Cubic Rb2WI6 from first principles

Rb2WI6 was derived from Rb2WBr6 (Fm-3m) by replacing Br by I.

How was it computed?
Structure relaxed by PBE in the program Quantum ESPRESSO. Also run on that structure: all-electron WC+SOC (Elk). Relaxed separately: the machine-learned potential PET-OMat-S and r2SCAN (VASP).

Computing times, on virtual CPUs of a shared server
Method | k-points | One run
PBE (Quantum ESPRESSO) | 5×5×5 | 3 min on 1 CPU
WC+SOC (Elk) | 5×5×5 | not given
r2SCAN (VASP) | 5×5×5 | not given
PET-OMat-S | n/a | under 1 s on 1 CPU
One run is the wall time to compute the 9-atom cell from scratch, at fixed geometry with those k-points, plus any analysis of its bands, orbitals and charges, which differs between methods.

The density of states is a broadened average over interpolated bands, and can be 20% or more from the value at the Fermi level itself. The formation energy's elemental references include the I2 molecule.

Where are the atoms?
data_Rb2WI6
_symmetry_space_group_name_H-M 'Fm-3m'
_symmetry_Int_Tables_number 225
_cell_length_a 11.53
_cell_length_b 11.53
_cell_length_c 11.53
_cell_angle_alpha 90
_cell_angle_beta 90
_cell_angle_gamma 90
loop_
_atom_site_label
_atom_site_fract_x
_atom_site_fract_y
_atom_site_fract_z
I1 0 0 0.2393
Rb1 0.25 0.25 0.25
W1 0 0 0

What is known of its stability?
At 0 K, local-orbital PBEsol in the program CP2K finds no imaginary vibration at the zone centre, though PET-OMat-S finds a vibration that is very soft or unstable.

What does the calculation predict?
Formation energy (eV/atom): PBE gives −0.795, PET-OMat-S gives −0.828
Volume per atom (Å³): PBE gives 42.58, PET-OMat-S gives 43.75, r2SCAN gives 40.90
Bulk modulus (GPa): PBE gives 9, PET-OMat-S gives 8, r2SCAN gives 13
Density of states at E_F (states/eV per atom): PBE gives 1.18, WC+SOC gives 0.98, r2SCAN gives 1.14
Shear modulus (GPa): PBE gives 4, PET-OMat-S gives 5, r2SCAN gives 6
Debye temperature from elasticity (K): PBE gives 87, PET-OMat-S gives 94, r2SCAN gives 104
Highest phonon at Γ (cm⁻¹): PET-OMat-S gives 153

It has no band gap in PBE, and the states at the Fermi level are mainly W d.